Relaxed structures: Ti3Pd

In Ti3Pd, one Pd atom in 8 was replaced by Cd, Pt or Hg. All runs used one cell of 32 atoms, in which the atoms and the lattice relaxed.

Ti3Pd (Pm-3n), relaxed in r2SCAN+SOC:
{"group": "Pm-3n", "cell": {"a": 5.04}, "sites": [["Pd", "2a", 0, 0, 0], ["Ti", "6c", 0, 0.5, 0.25]]}

Ti3Pd (Pm-3n), relaxed in HSEsol:
{"group": "Pm-3n", "cell": {"a": 4.986}, "sites": [["Pd", "2a", 0, 0, 0], ["Ti", "6c", 0, 0.5, 0.25]]}

Cd substituting for Pd in Ti3Pd (Pm-3n), 1 in 8, relaxed in r2SCAN:
{"group": "Im-3", "cell": {"a": 10.12}, "sites": [["Cd", "2a", 0, 0, 0], ["Pd", "6b", 0, 0, 0.5], ["Pd", "8c", 0.25, 0.25, 0.25], ["Ti", "24g", 0, 0.2508, 0.3742], ["Ti", "24g", 0, 0.2556, 0.1259]]}

Cd substituting for Pd in Ti3Pd (Pm-3n), 1 in 8, relaxed in PBEsol:
{"group": "Im-3", "cell": {"a": 10.028}, "sites": [["Cd", "2a", 0, 0, 0], ["Pd", "6b", 0, 0, 0.5], ["Pd", "8c", 0.25, 0.25, 0.25], ["Ti", "24g", 0, 0.2506, 0.3743], ["Ti", "24g", 0, 0.2556, 0.1258]]}

Cd substituting for Pd in Ti3Pd (Pm-3n), 1 in 8, relaxed in r2SCAN+SOC:
{"group": "Im-3", "cell": {"a": 10.118}, "sites": [["Cd", "2a", 0, 0, 0], ["Pd", "6b", 0, 0, 0.5], ["Pd", "8c", 0.25, 0.25, 0.25], ["Ti", "24g", 0, 0.2508, 0.3742], ["Ti", "24g", 0, 0.2555, 0.1259]]}

Cd substituting for Pd in Ti3Pd (Pm-3n), 1 in 8, relaxed in HSEsol:
{"group": "Im-3", "cell": {"a": 10.009}, "sites": [["Cd", "2a", 0, 0, 0], ["Pd", "6b", 0, 0, 0.5], ["Pd", "8c", 0.25, 0.25, 0.25], ["Ti", "24g", 0, 0.2517, 0.3732], ["Ti", "24g", 0, 0.2555, 0.1258]]}

Cd substituting for Pd in Ti3Pd (Pm-3n), 1 in 8, relaxed in HSE06:
{"group": "Im-3", "cell": {"a": 10.101}, "sites": [["Cd", "2a", 0, 0, 0], ["Pd", "6b", 0, 0, 0.5], ["Pd", "8c", 0.25, 0.25, 0.25], ["Ti", "24g", 0, 0.2519, 0.3732], ["Ti", "24g", 0, 0.2556, 0.1256]]}

Pt substituting for Pd in Ti3Pd (Pm-3n), 1 in 8, relaxed in r2SCAN:
{"group": "Im-3", "cell": {"a": 10.078}, "sites": [["Pd", "6b", 0, 0, 0.5], ["Pd", "8c", 0.25, 0.25, 0.25], ["Pt", "2a", 0, 0, 0], ["Ti", "24g", 0, 0.2486, 0.1249], ["Ti", "24g", 0, 0.2497, 0.3754]]}

Pt substituting for Pd in Ti3Pd (Pm-3n), 1 in 8, relaxed in PBEsol:
{"group": "Im-3", "cell": {"a": 9.989}, "sites": [["Pd", "6b", 0, 0, 0.5], ["Pd", "8c", 0.25, 0.25, 0.25], ["Pt", "2a", 0, 0, 0], ["Ti", "24g", 0, 0.2487, 0.125], ["Ti", "24g", 0, 0.2497, 0.3754]]}

Pt substituting for Pd in Ti3Pd (Pm-3n), 1 in 8, relaxed in r2SCAN+SOC:
{"group": "Im-3", "cell": {"a": 10.075}, "sites": [["Pd", "6b", 0, 0, 0.5], ["Pd", "8c", 0.25, 0.25, 0.25], ["Pt", "2a", 0, 0, 0], ["Ti", "24g", 0, 0.2485, 0.1248], ["Ti", "24g", 0, 0.2497, 0.3754]]}

Pt substituting for Pd in Ti3Pd (Pm-3n), 1 in 8, relaxed in HSEsol:
{"group": "Im-3", "cell": {"a": 9.97}, "sites": [["Pd", "6b", 0, 0, 0.5], ["Pd", "8c", 0.25, 0.25, 0.25], ["Pt", "2a", 0, 0, 0], ["Ti", "24g", 0, 0.2486, 0.1249], ["Ti", "24g", 0, 0.2497, 0.3757]]}

Pt substituting for Pd in Ti3Pd (Pm-3n), 1 in 8, relaxed in HSE06:
{"group": "Im-3", "cell": {"a": 10.06}, "sites": [["Pd", "6b", 0, 0, 0.5], ["Pd", "8c", 0.25, 0.25, 0.25], ["Pt", "2a", 0, 0, 0], ["Ti", "24g", 0, 0.2484, 0.1248], ["Ti", "24g", 0, 0.2498, 0.3756]]}

Hg substituting for Pd in Ti3Pd (Pm-3n), 1 in 8, relaxed in r2SCAN:
{"group": "Im-3", "cell": {"a": 10.114}, "sites": [["Hg", "2a", 0, 0, 0], ["Pd", "6b", 0, 0, 0.5], ["Pd", "8c", 0.25, 0.25, 0.25], ["Ti", "24g", 0, 0.2507, 0.3742], ["Ti", "24g", 0, 0.2546, 0.1256]]}

Hg substituting for Pd in Ti3Pd (Pm-3n), 1 in 8, relaxed in PBEsol:
{"group": "Im-3", "cell": {"a": 10.024}, "sites": [["Hg", "2a", 0, 0, 0], ["Pd", "6b", 0, 0, 0.5], ["Pd", "8c", 0.25, 0.25, 0.25], ["Ti", "24g", 0, 0.2504, 0.3744], ["Ti", "24g", 0, 0.2547, 0.1257]]}

Hg substituting for Pd in Ti3Pd (Pm-3n), 1 in 8, relaxed in r2SCAN+SOC:
{"group": "Im-3", "cell": {"a": 10.11}, "sites": [["Hg", "2a", 0, 0, 0], ["Pd", "6b", 0, 0, 0.5], ["Pd", "8c", 0.25, 0.25, 0.25], ["Ti", "24g", 0, 0.2507, 0.3742], ["Ti", "24g", 0, 0.2544, 0.1255]]}

Hg substituting for Pd in Ti3Pd (Pm-3n), 1 in 8, relaxed in HSEsol:
{"group": "Im-3", "cell": {"a": 10.003}, "sites": [["Hg", "2a", 0, 0, 0], ["Pd", "6b", 0, 0, 0.5], ["Pd", "8c", 0.25, 0.25, 0.25], ["Ti", "24g", 0, 0.2516, 0.3733], ["Ti", "24g", 0, 0.2546, 0.1254]]}

Hg substituting for Pd in Ti3Pd (Pm-3n), 1 in 8, relaxed in HSE06:
{"group": "Im-3", "cell": {"a": 10.095}, "sites": [["Hg", "2a", 0, 0, 0], ["Pd", "6b", 0, 0, 0.5], ["Pd", "8c", 0.25, 0.25, 0.25], ["Ti", "24g", 0, 0.2519, 0.3733], ["Ti", "24g", 0, 0.2546, 0.1253]]}
